Relaxed structures: Mg12AuIn3

In Mg12AuIn3, one In atom in 6 (site 1 of 2) was replaced by Cd, Tl or Pb. All runs used one cell of 32 atoms, in which the atoms and the lattice relaxed.

Mg12AuIn3 (P4/mmm), relaxed in r2SCAN:
{"group": "P4/mmm", "cell": {"a": 4.428, "c": 17.439}, "sites": [["Au", "1c", 0.5, 0.5, 0], ["In", "1d", 0.5, 0.5, 0.5], ["In", "2h", 0.5, 0.5, 0.243], ["Mg", "1a", 0, 0, 0], ["Mg", "1b", 0, 0, 0.5], ["Mg", "2g", 0, 0, 0.2427], ["Mg", "4i", 0, 0.5, 0.1135], ["Mg", "4i", 0, 0.5, 0.3717]]}

Mg12AuIn3 (P4/mmm), relaxed in PBEsol:
{"group": "P4/mmm", "cell": {"a": 4.418, "c": 17.409}, "sites": [["Au", "1c", 0.5, 0.5, 0], ["In", "1d", 0.5, 0.5, 0.5], ["In", "2h", 0.5, 0.5, 0.243], ["Mg", "1a", 0, 0, 0], ["Mg", "1b", 0, 0, 0.5], ["Mg", "2g", 0, 0, 0.243], ["Mg", "4i", 0, 0.5, 0.1135], ["Mg", "4i", 0, 0.5, 0.3719]]}

Mg12AuIn3 (P4/mmm), relaxed in r2SCAN+SOC:
{"group": "P4/mmm", "cell": {"a": 4.422, "c": 17.435}, "sites": [["Au", "1c", 0.5, 0.5, 0], ["In", "1d", 0.5, 0.5, 0.5], ["In", "2h", 0.5, 0.5, 0.2429], ["Mg", "1a", 0, 0, 0], ["Mg", "1b", 0, 0, 0.5], ["Mg", "2g", 0, 0, 0.2424], ["Mg", "4i", 0, 0.5, 0.113], ["Mg", "4i", 0, 0.5, 0.3716]]}

Mg12AuIn3 (P4/mmm), relaxed in HSE06:
{"group": "P4/mmm", "cell": {"a": 4.453, "c": 17.522}, "sites": [["Au", "1c", 0.5, 0.5, 0], ["In", "1d", 0.5, 0.5, 0.5], ["In", "2h", 0.5, 0.5, 0.2429], ["Mg", "1a", 0, 0, 0], ["Mg", "1b", 0, 0, 0.5], ["Mg", "2g", 0, 0, 0.2431], ["Mg", "4i", 0, 0.5, 0.1137], ["Mg", "4i", 0, 0.5, 0.3719]]}

Cd substituting for In (site 1 of 2) in Mg12AuIn3 (P4/mmm), 1 in 6, relaxed in r2SCAN:
{"group": "I4/mmm", "cell": {"a": 6.235, "c": 35.039}, "sites": [["Au", "4e", 0, 0, 0.2503], ["Cd", "2b", 0, 0, 0.5], ["In", "2a", 0, 0, 0], ["In", "4e", 0, 0, 0.1282], ["In", "4e", 0, 0, 0.3717], ["Mg", "4c", 0, 0.5, 0], ["Mg", "4d", 0, 0.5, 0.25], ["Mg", "8g", 0, 0.5, 0.1284], ["Mg", "16m", 0.249, 0.249, 0.4362], ["Mg", "16m", 0.2497, 0.2497, 0.193]]}

Cd substituting for In (site 1 of 2) in Mg12AuIn3 (P4/mmm), 1 in 6, relaxed in PBEsol:
{"group": "I4/mmm", "cell": {"a": 6.218, "c": 35.02}, "sites": [["Au", "4e", 0, 0, 0.2503], ["Cd", "2b", 0, 0, 0.5], ["In", "2a", 0, 0, 0], ["In", "4e", 0, 0, 0.1282], ["In", "4e", 0, 0, 0.3717], ["Mg", "4c", 0, 0.5, 0], ["Mg", "4d", 0, 0.5, 0.25], ["Mg", "8g", 0, 0.5, 0.1284], ["Mg", "16m", 0.249, 0.249, 0.4363], ["Mg", "16m", 0.2498, 0.2498, 0.1931]]}

Cd substituting for In (site 1 of 2) in Mg12AuIn3 (P4/mmm), 1 in 6, relaxed in r2SCAN+SOC:
{"group": "I4/mmm", "cell": {"a": 6.229, "c": 35.011}, "sites": [["Au", "4e", 0, 0, 0.2503], ["Cd", "2b", 0, 0, 0.5], ["In", "2a", 0, 0, 0], ["In", "4e", 0, 0, 0.1282], ["In", "4e", 0, 0, 0.3716], ["Mg", "4c", 0, 0.5, 0], ["Mg", "4d", 0, 0.5, 0.25], ["Mg", "8g", 0, 0.5, 0.1286], ["Mg", "16m", 0.249, 0.249, 0.4361], ["Mg", "16m", 0.2497, 0.2497, 0.1933]]}

Cd substituting for In (site 1 of 2) in Mg12AuIn3 (P4/mmm), 1 in 6, relaxed in HSE06:
{"group": "I4/mmm", "cell": {"a": 6.27, "c": 35.246}, "sites": [["Au", "4e", 0, 0, 0.2505], ["Cd", "2b", 0, 0, 0.5], ["In", "2a", 0, 0, 0], ["In", "4e", 0, 0, 0.1284], ["In", "4e", 0, 0, 0.3717], ["Mg", "4c", 0, 0.5, 0], ["Mg", "4d", 0, 0.5, 0.25], ["Mg", "8g", 0, 0.5, 0.1285], ["Mg", "16m", 0.2494, 0.2494, 0.436], ["Mg", "16m", 0.2497, 0.2497, 0.193]]}

Tl substituting for In (site 1 of 2) in Mg12AuIn3 (P4/mmm), 1 in 6, relaxed in r2SCAN:
{"group": "I4/mmm", "cell": {"a": 6.268, "c": 34.866}, "sites": [["Au", "4e", 0, 0, 0.2501], ["In", "2a", 0, 0, 0], ["In", "4e", 0, 0, 0.1288], ["In", "4e", 0, 0, 0.3716], ["Mg", "4c", 0, 0.5, 0], ["Mg", "4d", 0, 0.5, 0.25], ["Mg", "8g", 0, 0.5, 0.1288], ["Mg", "16m", 0.2493, 0.2493, 0.0645], ["Mg", "16m", 0.25, 0.25, 0.1933], ["Tl", "2b", 0, 0, 0.5]]}

Tl substituting for In (site 1 of 2) in Mg12AuIn3 (P4/mmm), 1 in 6, relaxed in PBEsol:
{"group": "I4/mmm", "cell": {"a": 6.256, "c": 34.796}, "sites": [["Au", "4e", 0, 0, 0.2501], ["In", "2a", 0, 0, 0], ["In", "4e", 0, 0, 0.1288], ["In", "4e", 0, 0, 0.3715], ["Mg", "4c", 0, 0.5, 0], ["Mg", "4d", 0, 0.5, 0.25], ["Mg", "8g", 0, 0.5, 0.1287], ["Mg", "16m", 0.2492, 0.2492, 0.0645], ["Mg", "16m", 0.25, 0.25, 0.1934], ["Tl", "2b", 0, 0, 0.5]]}

Tl substituting for In (site 1 of 2) in Mg12AuIn3 (P4/mmm), 1 in 6, relaxed in r2SCAN+SOC:
{"group": "I4/mmm", "cell": {"a": 6.252, "c": 34.89}, "sites": [["Au", "4e", 0, 0, 0.2501], ["In", "2a", 0, 0, 0], ["In", "4e", 0, 0, 0.1288], ["In", "4e", 0, 0, 0.3716], ["Mg", "4c", 0, 0.5, 0], ["Mg", "4d", 0, 0.5, 0.25], ["Mg", "8g", 0, 0.5, 0.1288], ["Mg", "16m", 0.2494, 0.2494, 0.0643], ["Mg", "16m", 0.25, 0.25, 0.1935], ["Tl", "2b", 0, 0, 0.5]]}

Tl substituting for In (site 1 of 2) in Mg12AuIn3 (P4/mmm), 1 in 6, relaxed in HSE06:
{"group": "I4/mmm", "cell": {"a": 6.298, "c": 35.1}, "sites": [["Au", "4e", 0, 0, 0.2502], ["In", "2a", 0, 0, 0], ["In", "4e", 0, 0, 0.1288], ["In", "4e", 0, 0, 0.3716], ["Mg", "4c", 0, 0.5, 0], ["Mg", "4d", 0, 0.5, 0.25], ["Mg", "8g", 0, 0.5, 0.1286], ["Mg", "16m", 0.2492, 0.2492, 0.0644], ["Mg", "16m", 0.2499, 0.2499, 0.1932], ["Tl", "2b", 0, 0, 0.5]]}

Pb substituting for In (site 1 of 2) in Mg12AuIn3 (P4/mmm), 1 in 6, relaxed in r2SCAN:
{"group": "I4/mmm", "cell": {"a": 6.254, "c": 35.161}, "sites": [["Au", "4e", 0, 0, 0.2502], ["In", "2a", 0, 0, 0], ["In", "4e", 0, 0, 0.1295], ["In", "4e", 0, 0, 0.3717], ["Mg", "4c", 0, 0.5, 0], ["Mg", "4d", 0, 0.5, 0.25], ["Mg", "8g", 0, 0.5, 0.1291], ["Mg", "16m", 0.2478, 0.2478, 0.065], ["Mg", "16m", 0.2497, 0.2497, 0.3065], ["Pb", "2b", 0, 0, 0.5]]}

Pb substituting for In (site 1 of 2) in Mg12AuIn3 (P4/mmm), 1 in 6, relaxed in PBEsol:
{"group": "I4/mmm", "cell": {"a": 6.251, "c": 35.011}, "sites": [["Au", "4e", 0, 0, 0.2501], ["In", "2a", 0, 0, 0], ["In", "4e", 0, 0, 0.1296], ["In", "4e", 0, 0, 0.3715], ["Mg", "4c", 0, 0.5, 0], ["Mg", "4d", 0, 0.5, 0.25], ["Mg", "8g", 0, 0.5, 0.1291], ["Mg", "16m", 0.2478, 0.2478, 0.0651], ["Mg", "16m", 0.2497, 0.2497, 0.3064], ["Pb", "2b", 0, 0, 0.5]]}

Pb substituting for In (site 1 of 2) in Mg12AuIn3 (P4/mmm), 1 in 6, relaxed in r2SCAN+SOC:
{"group": "I4/mmm", "cell": {"a": 6.246, "c": 35.142}, "sites": [["Au", "4e", 0, 0, 0.2502], ["In", "2a", 0, 0, 0], ["In", "4e", 0, 0, 0.1295], ["In", "4e", 0, 0, 0.3717], ["Mg", "4c", 0, 0.5, 0], ["Mg", "4d", 0, 0.5, 0.25], ["Mg", "8g", 0, 0.5, 0.1292], ["Mg", "16m", 0.2478, 0.2478, 0.065], ["Mg", "16m", 0.2498, 0.2498, 0.3063], ["Pb", "2b", 0, 0, 0.5]]}

Pb substituting for In (site 1 of 2) in Mg12AuIn3 (P4/mmm), 1 in 6, relaxed in HSE06:
{"group": "I4/mmm", "cell": {"a": 6.281, "c": 35.392}, "sites": [["Au", "4e", 0, 0, 0.2503], ["In", "2a", 0, 0, 0], ["In", "4e", 0, 0, 0.1294], ["In", "4e", 0, 0, 0.3718], ["Mg", "4c", 0, 0.5, 0], ["Mg", "4d", 0, 0.5, 0.25], ["Mg", "8g", 0, 0.5, 0.1288], ["Mg", "16m", 0.2478, 0.2478, 0.0649], ["Mg", "16m", 0.2498, 0.2498, 0.3067], ["Pb", "2b", 0, 0, 0.5]]}
